Computed properties of Au4In4Te3Se5 (P1)

This crystal was derived from AuInTe2 (I-42m) by replacing 62.5% of the Te by Se in an ordered pattern.

How was it computed?
We optimised the atoms and lattice with plane-wave HSE06 in VASP. For comparison we relaxed it with r2SCAN (VASP) and the machine-learned potential MACE-MPA-0+D3(BJ).

Computing times, on virtual CPUs of a shared Intel Xeon server
Method | k-points | One run
HSE06 (VASP) | 2×2×2 | 7.3 min on 16 CPUs
r2SCAN (VASP) | 3×3×3 | 3.7 min on 6 CPUs
LAK (VASP) | 3×3×3 | 18 min on 2 CPUs
DD-RSH-CAM (VASP) | 2×2×2 | 4.8 min on 16 CPUs
MACE-MPA-0+D3(BJ) | n/a | under 1 s on 1 CPU
One run is the wall time to compute the 16-atom cell from scratch, at fixed geometry with those k-points, plus any analysis of its bands, orbitals and charges, which differs between methods. One run of DD-RSH-CAM (VASP) leaves out the run for its permittivity. Semilocal runs correct the energies, forces and stresses of HSE06 (VASP) for a coarse k-mesh, and a single run's time leaves them out.

Spin-orbit coupling is left out of the properties listed below, though the crystal holds Te. The HSE06 k-mesh is coarse, which can put its gap about 0.05 eV off.

Where are the atoms?
The crystal is triclinic (P1). Its primitive cell in fractional coordinates:
a, b, c = 8.276, 8.132, 8.542 Å; α, β, γ = 89.96°, 89.61°, 62.52°
In 0.9996 0.4965 0.755
In 0.4961 0.0006 0.2528
In 0.4916 0.0045 0.7488
In 0.9983 0.5004 0.2471
Se 0.1355 0.1327 0.7182
Se 0.64 0.6346 0.2116
Se 0.1366 0.1338 0.2826
Se 0.1483 0.5743 0.9995
Se 0.6442 0.0724 0.5
Te 0.5852 0.1724 0.0005
Te 0.0822 0.6718 0.5009
Te 0.6204 0.6178 0.7913
Au 0.3972 0.3878 0.5006
Au 0.9009 0.8896 0.9986
Au 0.1153 0.1094 0.0009
Au 0.6085 0.6014 0.4916

What does the calculation predict?
Method | Band gap (eV) | Formation energy (eV/atom) | Volume per atom (Å³) | Bulk modulus (GPa)
HSE06 | 2.12 | −0.427 | 31.87 | n/a
r2SCAN | 1.61 | −0.420 | 31.18 | n/a
MACE-MPA-0+D3(BJ) | n/a | −0.261 | 30.07 | 28

In HSE06 the gap is indirect. GAM in the program VASP disagrees on the volume per atom, giving 35.27 Å³.

What is known of its stability?
At 0 K, MACE-MPA-0+D3(BJ) finds no imaginary vibration at the zone centre.